Relaxed structures: Mg6CuZn

Films of Mg6CuZn with (100) faces were cut to different thicknesses. Each has the bulk's composition, and bare surfaces. Indices refer to the conventional cell of the ordered crystal (I4/mmm). On the tetragonal axes of the simpler crystal in which Cu and Zn aren't told apart, (100) is of the type {110}. The in-plane lattice was held at the bulk's, and all atoms relaxed.

Mg6CuZn (I4/mmm), relaxed in PBEsol:
{"group": "I4/mmm", "cell": {"a": 4.47, "c": 15.446}, "sites": [["Cu", "2a", 0, 0, 0], ["Mg", "4e", 0, 0, 0.2496], ["Mg", "8g", 0, 0.5, 0.1043], ["Zn", "2b", 0, 0, 0.5]]}

The (100) surface of Mg6CuZn (I4/mmm), 4.4 Å film, relaxed in r2SCAN:
16
Lattice="4.5056 0 0 0 15.254 0 0 0 15.1939" pbc="T T F"
Mg 0 1.674 6.316
Mg 0 13.58 6.316
Mg 0 6.061 6.44
Mg 0 9.193 6.44
Zn 2.253 0 6.535
Mg 2.253 3.885 6.502
Mg 2.253 11.369 6.502
Cu 2.253 7.627 6.893
Cu 0 0 8.301
Mg 0 3.742 8.692
Zn 0 7.627 8.659
Mg 0 11.512 8.692
Mg 2.253 1.566 8.754
Mg 2.253 13.688 8.754
Mg 2.253 5.953 8.878
Mg 2.253 9.301 8.878

The (100) surface of Mg6CuZn (I4/mmm), 4.4 Å film, relaxed in PBEsol:
16
Lattice="4.4699 0 0 0 15.4444 0 0 0 15.1939" pbc="T T F"
Mg 0 1.716 6.291
Mg 0 13.728 6.291
Mg 0 6.145 6.434
Mg 0 9.3 6.434
Mg 2.235 3.936 6.497
Mg 2.235 11.508 6.497
Zn 2.235 0 6.55
Cu 2.235 7.722 6.958
Cu 0 0 8.236
Zn 0 7.722 8.644
Mg 0 3.786 8.697
Mg 0 11.659 8.697
Mg 2.235 1.578 8.76
Mg 2.235 13.867 8.76
Mg 2.235 6.006 8.903
Mg 2.235 9.438 8.903

The (100) surface of Mg6CuZn (I4/mmm), 6.6 Å film, relaxed in r2SCAN:
24
Lattice="4.5056 0 0 0 15.254 0 0 0 17.3877" pbc="T T F"
Mg 2.253 3.835 6.433
Mg 0 6.079 6.369
Mg 0 9.175 6.369
Mg 2.253 11.419 6.433
Zn 2.253 0 6.475
Mg 0 1.603 6.458
Mg 0 13.651 6.458
Cu 2.253 7.627 6.709
Cu 0 0 8.694
Mg 2.253 1.639 8.694
Mg 0 3.811 8.694
Mg 2.253 5.945 8.694
Zn 0 7.627 8.694
Mg 2.253 9.309 8.694
Mg 0 11.443 8.694
Mg 2.253 13.615 8.694
Cu 2.253 7.627 10.679
Zn 2.253 0 10.913
Mg 0 1.603 10.93
Mg 0 13.651 10.93
Mg 2.253 3.835 10.955
Mg 0 6.079 11.018
Mg 0 9.175 11.018
Mg 2.253 11.419 10.955

The (100) surface of Mg6CuZn (I4/mmm), 6.6 Å film, relaxed in PBEsol:
24
Lattice="4.4699 0 0 0 15.4444 0 0 0 17.3877" pbc="T T F"
Mg 2.235 3.902 6.409
Mg 0 6.172 6.358
Mg 0 9.272 6.358
Mg 2.235 11.542 6.409
Zn 2.235 0 6.549
Mg 0 1.635 6.468
Mg 0 13.81 6.468
Cu 2.235 7.722 6.746
Cu 0 0 8.694
Mg 2.235 1.695 8.694
Mg 0 3.88 8.694
Mg 2.235 6.012 8.694
Zn 0 7.722 8.694
Mg 2.235 9.433 8.694
Mg 0 11.565 8.694
Mg 2.235 13.749 8.694
Cu 2.235 7.722 10.642
Zn 2.235 0 10.838
Mg 0 1.635 10.92
Mg 0 13.81 10.92
Mg 2.235 3.902 10.978
Mg 0 6.172 11.03
Mg 0 9.272 11.03
Mg 2.235 11.542 10.978

The (100) surface of Mg6CuZn (I4/mmm), 8.8 Å film, relaxed in r2SCAN:
32
Lattice="4.5056 0 0 0 15.254 0 0 0 19.5816" pbc="T T F"
Zn 2.253 0 6.32
Mg 0 6.087 6.325
Mg 0 9.167 6.325
Mg 0 1.56 6.396
Mg 2.253 3.851 6.42
Mg 2.253 11.403 6.42
Mg 0 13.694 6.396
Cu 2.253 7.627 6.687
Mg 2.253 1.576 8.645
Mg 0 3.809 8.639
Zn 0 7.627 8.612
Mg 0 11.445 8.639
Mg 2.253 13.678 8.645
Cu 0 0 8.669
Mg 2.253 6 8.722
Mg 2.253 9.254 8.722
Mg 0 1.627 10.859
Mg 2.253 3.818 10.943
Mg 0 6.051 10.936
Cu 2.253 7.627 10.913
Mg 0 9.203 10.936
Mg 2.253 11.436 10.943
Mg 0 13.627 10.859
Zn 2.253 0 10.97
Cu 0 0 12.894
Mg 0 3.776 13.162
Mg 2.253 6.067 13.186
Mg 2.253 9.187 13.186
Mg 0 11.478 13.162
Mg 2.253 1.54 13.257
Zn 0 7.627 13.262
Mg 2.253 13.714 13.257

The (100) surface of Mg6CuZn (I4/mmm), 8.8 Å film, relaxed in PBEsol:
32
Lattice="4.4699 0 0 0 15.4444 0 0 0 19.5816" pbc="T T F"
Mg 0 6.163 6.313
Mg 0 9.281 6.313
Zn 2.235 0 6.402
Mg 0 1.595 6.397
Mg 2.235 3.9 6.424
Mg 2.235 11.545 6.424
Mg 0 13.85 6.397
Cu 2.235 7.722 6.743
Cu 0 0 8.619
Mg 0 3.863 8.632
Zn 0 7.722 8.565
Mg 0 11.582 8.632
Mg 2.235 1.592 8.666
Mg 2.235 6.077 8.743
Mg 2.235 9.368 8.743
Mg 2.235 13.852 8.666
Mg 0 1.645 10.838
Mg 0 13.799 10.838
Mg 2.235 3.86 10.949
Mg 0 6.13 10.916
Mg 0 9.315 10.916
Mg 2.235 11.585 10.949
Zn 2.235 0 11.017
Cu 2.235 7.722 10.962
Cu 0 0 12.839
Mg 0 3.823 13.158
Mg 2.235 6.128 13.185
Zn 0 7.722 13.179
Mg 2.235 9.317 13.185
Mg 0 11.622 13.158
Mg 2.235 1.559 13.268
Mg 2.235 13.885 13.268

The (100) surface of Mg6CuZn (I4/mmm), 11.0 Å film, relaxed in r2SCAN:
40
Lattice="4.5056 0 0 0 15.254 0 0 0 21.7754" pbc="T T F"
Zn 2.253 0 6.272
Mg 0 1.566 6.32
Mg 2.253 3.828 6.349
Mg 0 6.065 6.256
Mg 0 9.189 6.256
Mg 2.253 11.426 6.349
Mg 0 13.688 6.32
Cu 2.253 7.627 6.674
Zn 0 7.627 8.543
Cu 0 0 8.619
Mg 2.253 1.578 8.591
Mg 0 3.768 8.588
Mg 0 11.486 8.588
Mg 2.253 13.676 8.591
Mg 2.253 5.97 8.685
Mg 2.253 9.284 8.685
Zn 2.253 0 10.888
Mg 0 1.579 10.888
Mg 2.253 3.764 10.888
Mg 0 6.03 10.888
Cu 2.253 7.627 10.888
Mg 0 9.224 10.888
Mg 2.253 11.49 10.888
Mg 0 13.675 10.888
Mg 2.253 5.97 13.09
Mg 2.253 9.284 13.09
Cu 0 0 13.157
Mg 2.253 1.578 13.184
Mg 0 3.768 13.188
Zn 0 7.627 13.232
Mg 0 11.486 13.188
Mg 2.253 13.676 13.184
Cu 2.253 7.627 15.101
Mg 2.253 3.828 15.427
Mg 2.253 11.426 15.427
Zn 2.253 0 15.504
Mg 0 1.566 15.456
Mg 0 6.065 15.52
Mg 0 9.189 15.52
Mg 0 13.688 15.456

The (100) surface of Mg6CuZn (I4/mmm), 11.0 Å film, relaxed in PBEsol:
40
Lattice="4.4699 0 0 0 15.4444 0 0 0 21.7754" pbc="T T F"
Zn 2.235 0 6.331
Mg 0 1.597 6.344
Mg 0 6.155 6.254
Mg 0 9.29 6.254
Mg 0 13.848 6.344
Mg 2.235 3.888 6.36
Mg 2.235 11.556 6.36
Cu 2.235 7.722 6.719
Zn 0 7.722 8.541
Cu 0 0 8.63
Mg 2.235 1.603 8.616
Mg 0 3.828 8.603
Mg 0 11.616 8.603
Mg 2.235 13.841 8.616
Mg 2.235 6.045 8.703
Mg 2.235 9.399 8.703
Zn 2.235 0 10.888
Mg 0 1.602 10.888
Mg 2.235 3.819 10.888
Mg 0 6.122 10.888
Cu 2.235 7.722 10.888
Mg 0 9.322 10.888
Mg 2.235 11.625 10.888
Mg 0 13.842 10.888
Cu 0 0 13.145
Mg 2.235 6.045 13.073
Mg 2.235 9.399 13.073
Mg 2.235 1.603 13.16
Mg 0 3.828 13.172
Zn 0 7.722 13.234
Mg 0 11.616 13.172
Mg 2.235 13.841 13.16
Cu 2.235 7.722 15.057
Zn 2.235 0 15.444
Mg 0 1.597 15.431
Mg 2.235 3.888 15.415
Mg 2.235 11.556 15.415
Mg 0 13.848 15.431
Mg 0 6.155 15.522
Mg 0 9.29 15.522
